Computed properties of HfTiMnPt (P4mm)

This crystal was modelled from HfTiMnRh (P4mm) by replacing Rh by Ni, then replacing Ni by Pt.

How was it computed?
We optimised the atoms and lattice with plane-wave r2SCAN in our DFT code, keeping the symmetry. We then ran RPA@r2SCAN (VASP) on the result. For comparison we relaxed it with the hybrid HSE06 (our DFT code) and PBEsol (our DFT code).

Computing times, on virtual CPUs of a shared AMD EPYC server
Method | k-points | One run
r2SCAN (our DFT code) | 12×12×6 | 48 s on 1 CPU
PBEsol (our DFT code) | 12×12×6 | 42 s on 1 CPU
r2SCAN+rVV10 (our DFT code) | 12×12×6 | 78 s on 1 CPU
OFR2 (VASP) | 12×12×6 | not given
HSE03 (our DFT code) | 10×10×5 | 41 s on 4 CPUs
HSE06 (our DFT code) | 10×10×5 | 45 s on 4 CPUs
RPA@r2SCAN (VASP) | n/a | not given
One run is the wall time to compute the 4-atom cell from scratch, at fixed geometry with those k-points, plus any analysis of its bands, orbitals and charges, which differs between methods. The RPA's time for a cell covers about twenty starts of its program, on the primitive cell and several k-meshes, which count as one run.

The properties listed below are for a state with no moment on Mn. The formation energy's elemental references include antiferromagnetic fcc Mn. The RPA's numerical error is about 5 meV per atom in a crystal with a clear gap and 15 in one without, or at times three times that, so it doesn't resolve smaller differences. Its formation energies count from magnetic elements whose own energies can be 0.1 to 0.2 eV per atom off. The Fermi velocity is from interpolated bands, which at times puts it 10 to 20% too low. HSE06 tends to make a metal's bands too wide and its moments too large, so a GGA is often nearer to measurement. The density of states is a broadened average over interpolated bands, and can be 20% or more from the value at the Fermi level itself.

What does the calculation predict?
Property | r2SCAN | HSE06 | PBEsol | RPA@r2SCAN
Formation energy (eV/atom) | −0.591 | −0.360 | −0.623 | −0.629
Volume per atom (Å³) | 15.58 | 15.62 | 15.23 | n/a
Bulk modulus (GPa) | n/a | n/a | 197 | n/a
Density of states at E_F (states/eV per atom) | 0.56 | 0.38 | 0.66 | n/a
Highest phonon at Γ (cm⁻¹) | 318 | 333 | 314 | n/a
Mean Fermi velocity (10⁵ m/s) | 4.1 | 5.2 | 3.8 | n/a

It has no band gap in r2SCAN. It has none in HSE03 or HSE06 either.

What is known of its stability?
At 0 K, r2SCAN finds no imaginary vibration at the zone centre.

Where are the atoms?
The crystal is tetragonal (P4mm). Its primitive cell in extended XYZ format, in Å:
4
Lattice="3.181 0 0 0 3.181 0 0 0 6.1597" pbc="T T T"
Ti 0 0 2.915
Mn 1.591 1.591 1.551
Pt 1.591 1.591 4.478
Hf 0 0 0.004